Relaxed structures: Mg3Cd3S4Te2

In Mg3Cd3S4Te2, one Te atom in 8 (next to 1 Cd and 3 Mg) was replaced by Se, I or Bi. All runs used one cell of 48 atoms, in which the atoms and the lattice relaxed.

Se substituting for Te (next to 1 Cd and 3 Mg) in Mg3Cd3S4Te2 (P3m1), 1 in 8, relaxed in r2SCAN:
{"group": "P3m1", "cell": {"a": 8.47, "c": 20.839}, "sites": [["Cd", "1a", 0, 0, 0.8376], ["Cd", "1b", "1/3", "2/3", 0.1706], ["Cd", "1b", "1/3", "2/3", 0.6716], ["Cd", "3d", 0.331, 0.1655, 0.6734], ["Cd", "3d", 0.3324, 0.1662, 0.174], ["Cd", "3d", 0.5002, 0.0003, 0.8307], ["Mg", "1a", 0, 0, 0.3281], ["Mg", "1c", "2/3", "1/3", 0.0196], ["Mg", "1c", "2/3", "1/3", 0.4792], ["Mg", "3d", 0.0007, 0.5004, 0.3277], ["Mg", "3d", 0.1584, 0.3169, 0.0163], ["Mg", "3d", 0.1666, 0.3333, 0.4781], ["S", "1a", 0, 0, 0.4455], ["S", "1b", "1/3", "2/3", 0.2939], ["S", "1b", "1/3", "2/3", 0.7926], ["S", "1c", "2/3", "1/3", 0.1366], ["S", "3d", 0.1653, 0.3307, 0.1338], ["S", "3d", 0.3295, 0.1648, 0.7948], ["S", "3d", 0.333, 0.1665, 0.2962], ["S", "3d", 0.5, 0, 0.4454], ["Se", "1a", 0, 0, 0.9675], ["Te", "1c", "2/3", "1/3", 0.6137], ["Te", "3d", 0.0016, 0.5008, 0.9657], ["Te", "3d", 0.1664, 0.3327, 0.6117]]}

Se substituting for Te (next to 1 Cd and 3 Mg) in Mg3Cd3S4Te2 (P3m1), 1 in 8, relaxed in PBEsol:
{"group": "P3m1", "cell": {"a": 8.418, "c": 20.696}, "sites": [["Cd", "1a", 0, 0, 0.8365], ["Cd", "1b", "1/3", "2/3", 0.1705], ["Cd", "1b", "1/3", "2/3", 0.6722], ["Cd", "3d", 0.3311, 0.1656, 0.6738], ["Cd", "3d", 0.3323, 0.1662, 0.174], ["Cd", "3d", 0.5002, 0.0003, 0.8302], ["Mg", "1a", 0, 0, 0.3277], ["Mg", "1c", "2/3", "1/3", 0.0199], ["Mg", "1c", "2/3", "1/3", 0.4792], ["Mg", "3d", 0.0008, 0.5004, 0.3273], ["Mg", "3d", 0.1582, 0.3164, 0.0165], ["Mg", "3d", 0.1667, 0.3333, 0.4781], ["S", "1a", 0, 0, 0.4459], ["S", "1b", "1/3", "2/3", 0.2936], ["S", "1b", "1/3", "2/3", 0.7928], ["S", "1c", "2/3", "1/3", 0.1376], ["S", "3d", 0.1654, 0.3308, 0.1346], ["S", "3d", 0.3299, 0.165, 0.7947], ["S", "3d", 0.333, 0.1665, 0.296], ["S", "3d", 0.5, 0, 0.4457], ["Se", "1a", 0, 0, 0.9658], ["Te", "1c", "2/3", "1/3", 0.6143], ["Te", "3d", 0.0018, 0.5009, 0.9648], ["Te", "3d", 0.1664, 0.3328, 0.6123]]}

I substituting for Te (next to 1 Cd and 3 Mg) in Mg3Cd3S4Te2 (P3m1), 1 in 8, spin-polarized, relaxed in r2SCAN:
{"group": "P3m1", "cell": {"a": 8.522, "c": 21.02}, "sites": [["Cd", "1a", 0, 0, 0.8064], ["Cd", "1b", "1/3", "2/3", 0.1762], ["Cd", "1b", "1/3", "2/3", 0.6704], ["Cd", "3d", 0.0033, 0.5016, 0.828], ["Cd", "3d", 0.3343, 0.1672, 0.1767], ["Cd", "3d", 0.3367, 0.1683, 0.6698], ["I", "1a", 0, 0, 0.9657], ["Mg", "1a", 0, 0, 0.3296], ["Mg", "1c", "2/3", "1/3", 0.0237], ["Mg", "1c", "2/3", "1/3", 0.4763], ["Mg", "3d", 0.0003, 0.5002, 0.3293], ["Mg", "3d", 0.1666, 0.3333, 0.478], ["Mg", "3d", 0.1745, 0.3491, 0.0241], ["S", "1a", 0, 0, 0.4465], ["S", "1b", "1/3", "2/3", 0.2977], ["S", "1b", "1/3", "2/3", 0.7913], ["S", "1c", "2/3", "1/3", 0.1388], ["S", "3d", 0.0006, 0.5003, 0.4461], ["S", "3d", 0.166, 0.332, 0.1383], ["S", "3d", 0.3332, 0.1666, 0.2983], ["S", "3d", 0.3385, 0.1693, 0.7912], ["Te", "1c", "2/3", "1/3", 0.6091], ["Te", "3d", 0.1665, 0.333, 0.6114], ["Te", "3d", 0.5015, 0.0029, 0.965]]}

I substituting for Te (next to 1 Cd and 3 Mg) in Mg3Cd3S4Te2 (P3m1), 1 in 8, spin-polarized, relaxed in PBEsol:
{"group": "P3m1", "cell": {"a": 8.466, "c": 20.868}, "sites": [["Cd", "1a", 0, 0, 0.8077], ["Cd", "1b", "1/3", "2/3", 0.1759], ["Cd", "1b", "1/3", "2/3", 0.6706], ["Cd", "3d", 0.0034, 0.5017, 0.8272], ["Cd", "3d", 0.3341, 0.1671, 0.1766], ["Cd", "3d", 0.3362, 0.1681, 0.6704], ["I", "1a", 0, 0, 0.9637], ["Mg", "1a", 0, 0, 0.3292], ["Mg", "1c", "2/3", "1/3", 0.024], ["Mg", "1c", "2/3", "1/3", 0.4766], ["Mg", "3d", 0.0004, 0.5002, 0.3289], ["Mg", "3d", 0.1666, 0.3333, 0.4782], ["Mg", "3d", 0.1746, 0.3491, 0.0239], ["S", "1a", 0, 0, 0.4468], ["S", "1b", "1/3", "2/3", 0.2973], ["S", "1b", "1/3", "2/3", 0.7911], ["S", "1c", "2/3", "1/3", 0.1398], ["S", "3d", 0.0006, 0.5003, 0.4464], ["S", "3d", 0.1659, 0.3319, 0.139], ["S", "3d", 0.3332, 0.1666, 0.298], ["S", "3d", 0.3381, 0.1691, 0.7914], ["Te", "1c", "2/3", "1/3", 0.6101], ["Te", "3d", 0.1664, 0.3328, 0.6122], ["Te", "3d", 0.5018, 0.0036, 0.9635]]}

Bi substituting for Te (next to 1 Cd and 3 Mg) in Mg3Cd3S4Te2 (P3m1), 1 in 8, spin-polarized, relaxed in r2SCAN:
{"group": "P3m1", "cell": {"a": 8.467, "c": 21.106}, "sites": [["Bi", "1a", 0, 0, 0.9612], ["Cd", "1a", 0, 0, 0.828], ["Cd", "1b", "1/3", "2/3", 0.1784], ["Cd", "1b", "1/3", "2/3", 0.6718], ["Cd", "3d", 0.3343, 0.1671, 0.1759], ["Cd", "3d", 0.3351, 0.1676, 0.6702], ["Cd", "3d", 0.5007, 0.0013, 0.8287], ["Mg", "1a", 0, 0, 0.3291], ["Mg", "1c", "2/3", "1/3", 0.0197], ["Mg", "1c", "2/3", "1/3", 0.4774], ["Mg", "3d", 0.1667, 0.3334, 0.4783], ["Mg", "3d", 0.1683, 0.3365, 0.0234], ["Mg", "3d", 0.5002, 0.0004, 0.3294], ["S", "1a", 0, 0, 0.4453], ["S", "1b", "1/3", "2/3", 0.2987], ["S", "1b", "1/3", "2/3", 0.7917], ["S", "1c", "2/3", "1/3", 0.136], ["S", "3d", 0, 0.5, 0.4454], ["S", "3d", 0.1677, 0.3354, 0.1389], ["S", "3d", 0.3337, 0.1669, 0.2969], ["S", "3d", 0.3357, 0.1678, 0.7895], ["Te", "1c", "2/3", "1/3", 0.6089], ["Te", "3d", 0.0006, 0.5003, 0.964], ["Te", "3d", 0.167, 0.334, 0.6106]]}

Bi substituting for Te (next to 1 Cd and 3 Mg) in Mg3Cd3S4Te2 (P3m1), 1 in 8, spin-polarized, relaxed in PBEsol:
{"group": "P3m1", "cell": {"a": 8.404, "c": 21.006}, "sites": [["Bi", "1a", 0, 0, 0.9593], ["Cd", "1a", 0, 0, 0.8259], ["Cd", "1b", "1/3", "2/3", 0.1788], ["Cd", "1b", "1/3", "2/3", 0.6722], ["Cd", "3d", 0.3346, 0.1673, 0.1762], ["Cd", "3d", 0.3353, 0.1677, 0.6705], ["Cd", "3d", 0.5006, 0.0011, 0.8278], ["Mg", "1a", 0, 0, 0.3288], ["Mg", "1c", "2/3", "1/3", 0.0202], ["Mg", "1c", "2/3", "1/3", 0.4772], ["Mg", "3d", 0.1667, 0.3334, 0.4783], ["Mg", "3d", 0.1683, 0.3366, 0.0244], ["Mg", "3d", 0.5003, 0.0005, 0.3292], ["S", "1a", 0, 0, 0.4456], ["S", "1b", "1/3", "2/3", 0.2988], ["S", "1b", "1/3", "2/3", 0.7914], ["S", "1c", "2/3", "1/3", 0.1367], ["S", "3d", 0.0001, 0.5001, 0.4458], ["S", "3d", 0.1677, 0.3353, 0.1401], ["S", "3d", 0.3338, 0.1669, 0.2968], ["S", "3d", 0.3358, 0.1679, 0.7893], ["Te", "1c", "2/3", "1/3", 0.6092], ["Te", "3d", 0.0009, 0.5005, 0.9625], ["Te", "3d", 0.167, 0.3341, 0.6111]]}
